Relaxed structures: Sn5Si10C

In Sn5Si10C, every Sn atom was replaced by Ge or Pb. Each began in the structure of Sn5Si10C, and the atoms and the lattice relaxed within its symmetry.

Sn5Si10C (P3m1), unstable to distortion according to a learned potential, relaxed in PBEsol (GPAW):
{"group": "P3m1", "cell": {"a": 3.948, "c": 26.711}, "sites": [["C", "1b", "1/3", "2/3", 0.3471], ["Si", "1b", "1/3", "2/3", 0.1303], ["Si", "1b", "1/3", "2/3", 0.275], ["Si", "1b", "1/3", "2/3", 0.6032], ["Si", "1b", "1/3", "2/3", 0.7664], ["Si", "1b", "1/3", "2/3", 0.8552], ["Si", "1c", "2/3", "1/3", 0.157], ["Si", "1c", "2/3", "1/3", 0.2457], ["Si", "1c", "2/3", "1/3", 0.4677], ["Si", "1c", "2/3", "1/3", 0.7397], ["Si", "1c", "2/3", "1/3", 0.8814], ["Sn", "1b", "1/3", "2/3", 0.0337], ["Sn", "1b", "1/3", "2/3", 0.5071], ["Sn", "1c", "2/3", "1/3", 0.3699], ["Sn", "1c", "2/3", "1/3", 0.6425], ["Sn", "1c", "2/3", "1/3", 0.978]]}

Ge5Si10C (P3m1), relaxed in PBEsol (GPAW):
{"group": "P3m1", "cell": {"a": 3.804, "c": 25.207}, "sites": [["C", "1b", "1/3", "2/3", 0.3543], ["Ge", "1b", "1/3", "2/3", 0.0233], ["Ge", "1b", "1/3", "2/3", 0.5075], ["Ge", "1c", "2/3", "1/3", 0.3772], ["Ge", "1c", "2/3", "1/3", 0.6372], ["Ge", "1c", "2/3", "1/3", 0.9859], ["Si", "1b", "1/3", "2/3", 0.1186], ["Si", "1b", "1/3", "2/3", 0.278], ["Si", "1b", "1/3", "2/3", 0.603], ["Si", "1b", "1/3", "2/3", 0.7647], ["Si", "1b", "1/3", "2/3", 0.8587], ["Si", "1c", "2/3", "1/3", 0.1506], ["Si", "1c", "2/3", "1/3", 0.2442], ["Si", "1c", "2/3", "1/3", 0.4734], ["Si", "1c", "2/3", "1/3", 0.7329], ["Si", "1c", "2/3", "1/3", 0.8906]]}

Pb5Si10C (P3m1), unstable to distortion according to a learned potential, relaxed in PBEsol (GPAW):
{"group": "P3m1", "cell": {"a": 3.864, "c": 29.476}, "sites": [["C", "1b", "1/3", "2/3", 0.3478], ["Pb", "1b", "1/3", "2/3", 0.0528], ["Pb", "1b", "1/3", "2/3", 0.509], ["Pb", "1c", "2/3", "1/3", 0.3732], ["Pb", "1c", "2/3", "1/3", 0.6422], ["Pb", "1c", "2/3", "1/3", 0.9597], ["Si", "1b", "1/3", "2/3", 0.1473], ["Si", "1b", "1/3", "2/3", 0.2827], ["Si", "1b", "1/3", "2/3", 0.5985], ["Si", "1b", "1/3", "2/3", 0.7579], ["Si", "1b", "1/3", "2/3", 0.8388], ["Si", "1c", "2/3", "1/3", 0.1736], ["Si", "1c", "2/3", "1/3", 0.2541], ["Si", "1c", "2/3", "1/3", 0.4653], ["Si", "1c", "2/3", "1/3", 0.7326], ["Si", "1c", "2/3", "1/3", 0.8646]]}

Pb5Si10C (P3m1), held on the lattice of Sn5Si10C, relaxed in r2SCAN (VASP):
{"group": "P3m1", "cell": {"a": 3.968, "c": 26.751}, "sites": [["C", "1b", "1/3", "2/3", 0.3445], ["Pb", "1b", "1/3", "2/3", 0.0381], ["Pb", "1b", "1/3", "2/3", 0.5085], ["Pb", "1c", "2/3", "1/3", 0.3699], ["Pb", "1c", "2/3", "1/3", 0.6447], ["Pb", "1c", "2/3", "1/3", 0.9726], ["Si", "1b", "1/3", "2/3", 0.1361], ["Si", "1b", "1/3", "2/3", 0.2738], ["Si", "1b", "1/3", "2/3", 0.6043], ["Si", "1b", "1/3", "2/3", 0.7652], ["Si", "1b", "1/3", "2/3", 0.8524], ["Si", "1c", "2/3", "1/3", 0.1592], ["Si", "1c", "2/3", "1/3", 0.2461], ["Si", "1c", "2/3", "1/3", 0.4681], ["Si", "1c", "2/3", "1/3", 0.742], ["Si", "1c", "2/3", "1/3", 0.8745]]}

Pb5Si10C (P3m1), held on the lattice of Sn5Si10C, relaxed in PBEsol (GPAW):
{"group": "P3m1", "cell": {"a": 3.948, "c": 26.711}, "sites": [["C", "1b", "1/3", "2/3", 0.3448], ["Pb", "1b", "1/3", "2/3", 0.0394], ["Pb", "1b", "1/3", "2/3", 0.5083], ["Pb", "1c", "2/3", "1/3", 0.3691], ["Pb", "1c", "2/3", "1/3", 0.6452], ["Pb", "1c", "2/3", "1/3", 0.9718], ["Si", "1b", "1/3", "2/3", 0.1376], ["Si", "1b", "1/3", "2/3", 0.2737], ["Si", "1b", "1/3", "2/3", 0.604], ["Si", "1b", "1/3", "2/3", 0.765], ["Si", "1b", "1/3", "2/3", 0.8522], ["Si", "1c", "2/3", "1/3", 0.1596], ["Si", "1c", "2/3", "1/3", 0.2466], ["Si", "1c", "2/3", "1/3", 0.4671], ["Si", "1c", "2/3", "1/3", 0.7423], ["Si", "1c", "2/3", "1/3", 0.8734]]}
